Relaxed structures: NbW6Mo

One point defect at a time was put into NbW6Mo: Mo-on-Nb antisite; W vacancy (site 2 of 3); W vacancy (site 3 of 3). The perfect cell has 32 atoms. Its lattice was held, and the atoms relaxed.

NbW6Mo (P4/mmm), relaxed in r2SCAN:
{"group": "P4/mmm", "cell": {"a": 4.493, "c": 6.373}, "sites": [["Mo", "1d", 0.5, 0.5, 0.5], ["Nb", "1a", 0, 0, 0], ["W", "1b", 0, 0, 0.5], ["W", "1c", 0.5, 0.5, 0], ["W", "4i", 0, 0.5, 0.2524]]}

A neutral Mo-on-Nb antisite in NbW6Mo (P4/mmm), 32-atom cell, relaxed in r2SCAN:
{"group": "I4/mmm", "cell": {"a": 8.986, "c": 12.746}, "sites": [["Mo", "2a", 0, 0, 0], ["Mo", "8f", 0.25, 0.25, 0.25], ["Nb", "2b", 0, 0, 0.5], ["Nb", "4c", 0, 0.5, 0], ["W", "4d", 0, 0.5, 0.25], ["W", "4e", 0, 0, 0.2496], ["W", "8h", 0.2496, 0.2496, 0], ["W", "16n", 0, 0.2484, 0.1254], ["W", "16n", 0, 0.2504, 0.3735]]}

A neutral Mo-on-Nb antisite in NbW6Mo (P4/mmm), 32-atom cell, relaxed in PBEsol:
{"group": "I4/mmm", "cell": {"a": 8.938, "c": 12.676}, "sites": [["Mo", "2a", 0, 0, 0], ["Mo", "8f", 0.25, 0.25, 0.25], ["Nb", "2b", 0, 0, 0.5], ["Nb", "4c", 0, 0.5, 0], ["W", "4d", 0, 0.5, 0.25], ["W", "4e", 0, 0, 0.2496], ["W", "8h", 0.2496, 0.2496, 0], ["W", "16n", 0, 0.2485, 0.1253], ["W", "16n", 0, 0.2504, 0.3736]]}

A neutral W vacancy (site 2 of 3) in NbW6Mo (P4/mmm), 32-atom cell, relaxed in r2SCAN:
{"group": "I4/mmm", "cell": {"a": 8.986, "c": 12.746}, "sites": [["Mo", "4d", 0, 0.5, 0.25], ["Mo", "4e", 0, 0, 0.2484], ["Nb", "8h", 0.2475, 0.2475, 0], ["W", "2b", 0, 0, 0.5], ["W", "4c", 0, 0.5, 0], ["W", "8f", 0.25, 0.25, 0.25], ["W", "16n", 0, 0.2484, 0.1267], ["W", "16n", 0, 0.2501, 0.3745]]}

A neutral W vacancy (site 2 of 3) in NbW6Mo (P4/mmm), 32-atom cell, relaxed in PBEsol:
{"group": "I4/mmm", "cell": {"a": 8.938, "c": 12.676}, "sites": [["Mo", "4d", 0, 0.5, 0.25], ["Mo", "4e", 0, 0, 0.2485], ["Nb", "8h", 0.2475, 0.2475, 0], ["W", "2b", 0, 0, 0.5], ["W", "4c", 0, 0.5, 0], ["W", "8f", 0.25, 0.25, 0.25], ["W", "16n", 0, 0.2483, 0.1264], ["W", "16n", 0, 0.25, 0.3746]]}

A neutral W vacancy (site 3 of 3) in NbW6Mo (P4/mmm), 32-atom cell, relaxed in r2SCAN:
{"group": "Imm2", "cell": {"a": 8.986, "b": 8.986, "c": 12.746}, "sites": [["Mo", "4d", 0, 0.2466, 0.4981], ["Mo", "4d", 0, 0.2491, 0.9993], ["Nb", "4c", 0.2413, 0, 0.254], ["Nb", "4c", 0.2495, 0, 0.7499], ["W", "2a", 0, 0, 0.1229], ["W", "2a", 0, 0, 0.6211], ["W", "2a", 0, 0, 0.8756], ["W", "2b", 0, 0.5, 0.1231], ["W", "2b", 0, 0.5, 0.3759], ["W", "2b", 0, 0.5, 0.6234], ["W", "2b", 0, 0.5, 0.8754], ["W", "4c", 0.2491, 0.5, 0.5007], ["W", "4c", 0.2498, 0.5, 0.9999], ["W", "4d", 0, 0.2501, 0.2499], ["W", "4d", 0, 0.2517, 0.7496], ["W", "8e", 0.2481, 0.2497, 0.3768], ["W", "8e", 0.25, 0.2495, 0.1241]]}

A neutral W vacancy (site 3 of 3) in NbW6Mo (P4/mmm), 32-atom cell, relaxed in PBEsol:
{"group": "Imm2", "cell": {"a": 8.938, "b": 8.938, "c": 12.676}, "sites": [["Mo", "4d", 0, 0.2509, 0.9993], ["Mo", "4d", 0, 0.2532, 0.4982], ["Nb", "4c", 0.2421, 0.5, 0.2537], ["Nb", "4c", 0.2496, 0.5, 0.7499], ["W", "2a", 0, 0, 0.1233], ["W", "2a", 0, 0, 0.3758], ["W", "2a", 0, 0, 0.6236], ["W", "2a", 0, 0, 0.8754], ["W", "2b", 0, 0.5, 0.1232], ["W", "2b", 0, 0.5, 0.6213], ["W", "2b", 0, 0.5, 0.8754], ["W", "4c", 0.2495, 0, 0.5006], ["W", "4c", 0.2499, 0.5, 0.4999], ["W", "4d", 0, 0.2486, 0.7498], ["W", "4d", 0, 0.2501, 0.2501], ["W", "8e", 0.2481, 0.2503, 0.3766], ["W", "8e", 0.25, 0.2504, 0.1242]]}
